Relaxed structures: NiAlGe

In NiAlGe, every Al atom was replaced by Mg, Zn or Ga. Each began in the structure of NiAlGe, and the atoms and the lattice relaxed within its symmetry.

NiAlGe (P4/nmm), relaxed in PBEsol (our DFT code):
{"group": "P4/nmm", "origin": 2, "cell": {"a": 3.933, "c": 5.501}, "sites": [["Al", "2c", 0.25, 0.25, 0.7245], ["Ge", "2c", 0.25, 0.25, 0.2687], ["Ni", "2a", 0.25, 0.75, 0]]}

NiAlGe (P4/nmm), relaxed in SG4 (VASP):
{"group": "P4/nmm", "origin": 2, "cell": {"a": 3.921, "c": 5.516}, "sites": [["Al", "2c", 0.25, 0.25, 0.7226], ["Ge", "2c", 0.25, 0.25, 0.2689], ["Ni", "2a", 0.25, 0.75, 0]]}

NiMgGe (P4/nmm), relaxed in r2SCAN (our DFT code):
{"group": "P4/nmm", "origin": 2, "cell": {"a": 3.921, "c": 6.075}, "sites": [["Ge", "2c", 0.25, 0.25, 0.2273], ["Mg", "2c", 0.25, 0.25, 0.6825], ["Ni", "2a", 0.25, 0.75, 0]]}

NiMgGe (P4/nmm), relaxed in PBEsol (our DFT code):
{"group": "P4/nmm", "origin": 2, "cell": {"a": 3.909, "c": 6.072}, "sites": [["Ge", "2c", 0.25, 0.25, 0.2265], ["Mg", "2c", 0.25, 0.25, 0.6807], ["Ni", "2a", 0.25, 0.75, 0]]}

NiMgGe (P4/nmm), relaxed in SG4 (VASP):
{"group": "P4/nmm", "origin": 2, "cell": {"a": 3.897, "c": 6.097}, "sites": [["Ge", "2c", 0.25, 0.25, 0.2272], ["Mg", "2c", 0.25, 0.25, 0.679], ["Ni", "2a", 0.25, 0.75, 0]]}

NiZnGe (P4/nmm), relaxed in PBEsol (our DFT code):
{"group": "P4/nmm", "origin": 2, "cell": {"a": 3.845, "c": 5.625}, "sites": [["Ge", "2c", 0.25, 0.25, 0.2664], ["Ni", "2a", 0.25, 0.75, 0], ["Zn", "2c", 0.25, 0.25, 0.7067]]}

NiZnGe (P4/nmm), relaxed in SG4 (VASP):
{"group": "P4/nmm", "origin": 2, "cell": {"a": 3.832, "c": 5.657}, "sites": [["Ge", "2c", 0.25, 0.25, 0.2665], ["Ni", "2a", 0.25, 0.75, 0], ["Zn", "2c", 0.25, 0.25, 0.7046]]}

NiGaGe (P4/nmm), relaxed in PBEsol (our DFT code):
{"group": "P4/nmm", "origin": 2, "cell": {"a": 3.972, "c": 5.459}, "sites": [["Ga", "2c", 0.25, 0.25, 0.7211], ["Ge", "2c", 0.25, 0.25, 0.2675], ["Ni", "2a", 0.25, 0.75, 0]]}

NiGaGe (P4/nmm), relaxed in SG4 (VASP):
{"group": "P4/nmm", "origin": 2, "cell": {"a": 3.959, "c": 5.471}, "sites": [["Ga", "2c", 0.25, 0.25, 0.7197], ["Ge", "2c", 0.25, 0.25, 0.2682], ["Ni", "2a", 0.25, 0.75, 0]]}

NiMgGe (P4/nmm), held on the lattice of NiAlGe, relaxed in r2SCAN (our DFT code):
{"group": "P4/nmm", "origin": 2, "cell": {"a": 3.948, "c": 5.496}, "sites": [["Ge", "2c", 0.25, 0.25, 0.2293], ["Mg", "2c", 0.25, 0.25, 0.6918], ["Ni", "2a", 0.25, 0.75, 0]]}

NiMgGe (P4/nmm), held on the lattice of NiAlGe, relaxed in PBEsol (our DFT code):
{"group": "P4/nmm", "origin": 2, "cell": {"a": 3.933, "c": 5.501}, "sites": [["Ge", "2c", 0.25, 0.25, 0.2298], ["Mg", "2c", 0.25, 0.25, 0.6905], ["Ni", "2a", 0.25, 0.75, 0]]}

NiMgGe (P4/nmm), held on the lattice of NiAlGe, relaxed in SG4 (VASP):
{"group": "P4/nmm", "origin": 2, "cell": {"a": 3.922, "c": 5.516}, "sites": [["Ge", "2c", 0.25, 0.25, 0.2306], ["Mg", "2c", 0.25, 0.25, 0.6895], ["Ni", "2a", 0.25, 0.75, 0]]}
